Trigonal Cs2RbI3 from first principles

Cs2RbI3 was built from CsI (Pm-3m) by replacing 33.3% of the Cs by Rb in an ordered pattern.

Structure relaxed by PBEsol in the program VASP. Also run on that structure: the hybrid HSE06@PBE (GPAW).

Computing times, on virtual CPUs of a shared server
Method | k-points | One run
PBEsol (VASP) | 5×5×4 | not given
r2SCAN+D3(BJ) (VASP) | 5×5×4 | not given
HSE06@PBE (GPAW) | 3×3×2 | 40 s on 2 CPUs
One run is the wall time to compute the 6-atom cell from scratch, at fixed geometry with those k-points, plus any analysis of its bands, orbitals and charges, which differs between methods.

The HSE06@PBE k-mesh misses a band edge, which was reached by a step of 0.24 eV along the PBEsol bands. Spin-orbit coupling is left out of the properties listed below, though the crystal holds I. The formation energy's elemental references include the I2 molecule. The thermal expansion is from quasi-harmonic theory to first order, for the perfect crystal. Against 85 measured crystals, PBEsol's mean coefficient was typically 8% off in insulators and 12% in metals, mostly too low, and one time in ten a quarter off or more. The phonons were computed in supercells, with k-meshes of their own. The learned potential's expansion is only a rough guide: typically 10% off PBEsol's, and at times a third or more.

Property | Method and value
Band gap (eV) | PBEsol gives 3.65, HSE06@PBE gives 4.73
Formation energy (eV/atom) | PBEsol gives −1.672
Volume per atom (Å³) | PBEsol gives 44.56
Mean linear thermal expansion coefficient at 300 K (10⁻⁶/K) | PBEsol gives 53.5

In PBEsol the gap is indirect; the valence edge is mainly I p; the conduction edge is mainly I s and Cs s. PBE in the program ABINIT disagrees on the volume per atom, giving 49.00 Å³.

At 0 K, PBEsol finds no imaginary vibration at the zone centre. Its PBEsol energy of mixing from CsI and RbI in the Pm-3m structure is +4 meV/atom.

The crystal is trigonal (P-3m1). Its primitive cell in extended XYZ format, in Å:
6
Lattice="4.4638 0 4.4638 0 4.4638 4.4638 -4.4728 -4.4728 4.4728" pbc="T T T"
I -2.266 -2.266 6.73
I 2.257 2.257 6.671
I -2.236 -2.236 2.236
Rb 0 0 0
Cs -0.008 -0.008 4.471
Cs -0.001 -0.001 8.929